Relaxed structures: Zr3NbC4

In Zr3NbC4, every Zr atom was replaced by Ti or Hf. Each began in the structure of Zr3NbC4, and the atoms and the lattice relaxed within its symmetry.

Ti3NbC4 (R-3m), held on the lattice of Zr3NbC4, relaxed in PBE (VASP):
{"group": "R-3m", "cell": {"a": 3.286, "c": 32.245}, "sites": [["C", "6c", 0, 0, 0.125], ["C", "6c", 0, 0, 0.375], ["Nb", "3a", 0, 0, 0], ["Ti", "3b", 0, 0, 0.5], ["Ti", "6c", 0, 0, 0.2487]]}
